Relaxed structures: GeSi3O8

One point defect at a time was put into GeSi3O8: O vacancy (site 2 of 4); Si vacancy (site 1 of 2); Si-on-Ge antisite. The perfect cell has 48 atoms. Its lattice was held, and the atoms relaxed.

A neutral O vacancy (site 2 of 4) in GeSi3O8 (P2/m), 48-atom cell, relaxed in r2SCAN:
47
Lattice="4.2372 5.4391 0.0093 4.2372 -5.4391 0.0093 4.2184 0 -8.4863" pbc="T T T"
Si 8.434 -2.721 -8.475
Si 12.671 0.001 -8.465
O 7.617 -4.079 -7.678
O 7.685 1.36 -7.709
O 7.638 -1.353 -7.649
O 7.638 4.073 -7.649
O 9.735 -2.762 -7.183
O 5.498 0.043 -7.192
O 9.737 -0.005 -7.219
O 9.737 2.724 -7.219
Si 6.475 1.36 -6.555
Si 6.324 -1.362 -6.395
Si 10.561 -1.357 -6.386
Si 10.555 1.36 -6.404
O 7.112 -2.733 -5.619
O 2.875 0.013 -5.628
O 7.077 0.047 -5.588
O 7.077 2.673 -5.588
O 9.315 -1.376 -5.122
O 5.078 -1.344 -5.132
O 9.305 1.36 -5.103
Ge 4.272 0.135 -4.277
Ge 4.272 2.584 -4.277
Ge 4.233 -2.693 -4.21
Ge 8.47 -0.027 -4.201
O 7.61 -1.411 -3.383
O 3.373 -1.309 -3.392
O 3.278 1.36 -3.263
O 7.613 1.36 -3.342
O 5.589 0.004 -2.857
O 5.589 2.715 -2.857
O 5.534 -2.705 -2.834
O 9.771 -0.014 -2.825
Si 2.142 -1.352 -2.089
Si 6.379 -1.368 -2.079
Si 6.369 1.36 -2.056
Si 2.09 1.36 -2.037
O 2.958 -2.711 -1.256
O 2.936 -0.012 -1.228
O 7.195 -0.009 -1.247
O 2.936 2.732 -1.228
O 5.049 -4.079 -0.782
O 5.063 -1.37 -0.786
O 5.073 1.36 -0.812
O 5.063 4.09 -0.786
Si 4.265 -0.021 -0.025
Si 4.265 2.74 -0.025

A neutral O vacancy (site 2 of 4) in GeSi3O8 (P2/m), 48-atom cell, relaxed in PBE:
47
Lattice="4.2928 5.488 0.0106 4.2928 -5.488 0.0106 4.2714 0 -8.6012" pbc="T T T"
Si 8.542 -2.745 -8.589
Si 12.835 0.001 -8.578
O 7.719 -4.116 -7.787
O 7.74 -1.366 -7.756
O 7.787 1.372 -7.82
O 7.74 4.11 -7.756
O 9.862 -2.788 -7.279
O 5.57 0.044 -7.29
O 9.863 -0.004 -7.317
O 9.863 2.748 -7.317
Si 6.565 1.372 -6.656
Si 6.403 -1.373 -6.486
Si 10.696 -1.371 -6.475
Si 10.692 1.372 -6.497
O 7.196 -2.758 -5.707
O 2.903 0.014 -5.717
O 7.158 0.049 -5.673
O 7.158 2.695 -5.673
O 5.143 -1.356 -5.202
O 9.435 -1.388 -5.192
O 9.425 1.372 -5.169
Ge 4.292 -2.718 -4.265
Ge 8.585 -0.026 -4.254
Ge 4.322 0.135 -4.329
Ge 4.322 2.609 -4.329
O 7.711 -1.423 -3.428
O 3.418 -1.321 -3.438
O 7.715 1.372 -3.385
O 3.314 1.372 -3.298
O 5.612 -2.727 -2.86
O 5.672 0.005 -2.883
O 5.672 2.739 -2.883
O 9.905 -0.017 -2.849
Si 2.172 -1.365 -2.111
Si 6.465 -1.379 -2.101
Si 2.117 1.372 -2.058
Si 6.453 1.372 -2.077
O 2.996 -2.735 -1.272
O 7.289 -0.009 -1.261
O 2.972 -0.014 -1.243
O 2.972 2.759 -1.243
O 5.113 -4.116 -0.788
O 5.126 -1.382 -0.79
O 5.135 1.372 -0.818
O 5.126 4.126 -0.79
Si 4.321 -0.023 -0.025
Si 4.321 2.767 -0.025

A neutral Si vacancy (site 1 of 2) in GeSi3O8 (P2/m), 48-atom cell, spin-polarized, relaxed in r2SCAN:
47
Lattice="4.2372 5.4391 0.0093 4.2372 -5.4391 0.0093 4.2184 0 -8.4863" pbc="T T T"
Si 8.442 -2.722 -8.472
Si 12.679 0.003 -8.463
O 7.65 -4.079 -7.661
O 7.602 -1.34 -7.688
O 7.669 1.36 -7.712
O 7.602 4.06 -7.688
O 9.704 -2.562 -7.295
O 5.467 -0.158 -7.304
O 9.733 0.029 -7.213
O 9.733 2.69 -7.213
Si 10.576 -1.385 -6.402
Si 6.339 -1.334 -6.411
Si 10.564 1.36 -6.387
O 7.116 -2.734 -5.615
O 7.197 -0.135 -5.572
O 2.878 0.014 -5.624
O 7.197 2.855 -5.572
O 9.342 -1.373 -5.102
O 5.104 -1.347 -5.112
O 5.089 1.36 -5.084
O 9.319 1.36 -5.083
Ge 4.225 0.029 -4.255
Ge 4.225 2.691 -4.255
Ge 8.45 -0.008 -4.221
Ge 8.45 2.727 -4.221
O 7.626 -1.388 -3.318
O 3.388 -1.332 -3.327
O 3.335 1.36 -3.326
O 7.599 1.36 -3.344
O 5.577 -0.009 -2.858
O 5.577 2.729 -2.858
O 5.555 -2.713 -2.846
O 9.792 -0.007 -2.837
Si 2.128 -1.359 -2.072
Si 6.365 -1.361 -2.063
Si 2.101 1.36 -2.056
Si 6.357 1.36 -2.065
O 2.953 -2.714 -1.251
O 2.943 0.012 -1.236
O 7.191 -0.005 -1.242
O 2.943 2.707 -1.236
O 5.048 -4.079 -0.796
O 5.052 -1.351 -0.807
O 5.086 1.36 -0.834
O 5.052 4.07 -0.807
Si 4.253 0.011 0.007
Si 4.253 2.708 0.007

A neutral Si vacancy (site 1 of 2) in GeSi3O8 (P2/m), 48-atom cell, spin-polarized, relaxed in PBE:
47
Lattice="4.2928 5.488 0.0106 4.2928 -5.488 0.0106 4.2714 0 -8.6012" pbc="T T T"
Si 8.576 -2.739 -8.574
Si 4.283 -0.005 -8.585
Si 8.573 0.032 -8.585
Si 8.573 2.712 -8.585
O 7.752 -4.116 -7.776
O 7.714 -1.352 -7.796
O 7.794 1.372 -7.833
O 7.714 4.096 -7.796
O 9.805 -2.57 -7.366
O 5.512 -0.174 -7.376
O 9.879 0.023 -7.315
O 9.879 2.721 -7.315
Si 10.707 -1.409 -6.499
Si 6.414 -1.335 -6.51
Si 10.708 1.372 -6.492
O 7.201 -2.76 -5.7
O 2.908 0.016 -5.71
O 7.269 -0.148 -5.643
O 7.269 2.892 -5.643
O 5.174 -1.363 -5.167
O 9.467 -1.382 -5.157
O 9.434 1.372 -5.163
O 5.142 1.372 -5.136
Ge 4.269 0.028 -4.312
Ge 8.55 -0.007 -4.295
Ge 4.269 2.716 -4.312
Ge 8.55 2.751 -4.295
O 7.719 -1.398 -3.364
O 3.426 -1.346 -3.375
O 3.368 1.372 -3.36
O 7.701 1.372 -3.389
O 5.625 -2.739 -2.875
O 5.662 -0.006 -2.89
O 9.918 -0.005 -2.864
O 5.662 2.751 -2.89
Si 2.148 -1.372 -2.088
Si 6.441 -1.372 -2.078
Si 2.126 1.372 -2.077
Si 6.454 1.372 -2.084
O 3.003 -2.739 -1.27
O 2.975 0.002 -1.261
O 7.296 -0.005 -1.259
O 2.975 2.742 -1.261
O 5.163 1.372 -0.855
O 5.127 -4.116 -0.79
O 5.11 -1.347 -0.827
O 5.11 4.091 -0.827

A neutral Si-on-Ge antisite in GeSi3O8 (P2/m), 48-atom cell, relaxed in r2SCAN:
{"group": "C2/m", "cell": {"a": 8.474, "b": 10.878, "c": 9.477, "beta": 116.31}, "sites": [["Ge", "2c", 0, 0, 0.5], ["Ge", "4h", 0, 0.2522, 0.5], ["O", "4i", 0.0208, 0, 0.8491], ["O", "4i", 0.0236, 0.5, 0.8521], ["O", "4i", 0.2317, 0.5, 0.6571], ["O", "4i", 0.2376, 0, 0.6624], ["O", "8j", 0.023, 0.2506, 0.8495], ["O", "8j", 0.0489, 0.3814, 0.4001], ["O", "8j", 0.0513, 0.1257, 0.3975], ["O", "8j", 0.2005, 0.1249, 0.0952], ["O", "8j", 0.2016, 0.3749, 0.0956], ["O", "8j", 0.2383, 0.2493, 0.6605], ["Si", "2d", 0, 0.5, 0.5], ["Si", "4e", 0.25, 0.25, 0], ["Si", "4i", 0.2492, 0, 0.9992], ["Si", "8j", 0.1209, 0.3757, 0.2443], ["Si", "8j", 0.1239, 0.1247, 0.2455]]}

A neutral Si-on-Ge antisite in GeSi3O8 (P2/m), 48-atom cell, relaxed in PBE:
{"group": "C2/m", "cell": {"a": 8.586, "b": 10.976, "c": 9.603, "beta": 116.27}, "sites": [["Ge", "2c", 0, 0, 0.5], ["Ge", "4h", 0, 0.2524, 0.5], ["O", "4i", 0.0203, 0, 0.8489], ["O", "4i", 0.0233, 0.5, 0.852], ["O", "4i", 0.233, 0.5, 0.6581], ["O", "4i", 0.239, 0, 0.6637], ["O", "8j", 0.0227, 0.2507, 0.8493], ["O", "8j", 0.0487, 0.3818, 0.4005], ["O", "8j", 0.0513, 0.1258, 0.3977], ["O", "8j", 0.2006, 0.1249, 0.0946], ["O", "8j", 0.2018, 0.3749, 0.0949], ["O", "8j", 0.2398, 0.2493, 0.6616], ["Si", "2d", 0, 0.5, 0.5], ["Si", "4e", 0.25, 0.25, 0], ["Si", "4i", 0.2491, 0, 0.9992], ["Si", "8j", 0.1206, 0.3757, 0.2437], ["Si", "8j", 0.1238, 0.1247, 0.2451]]}
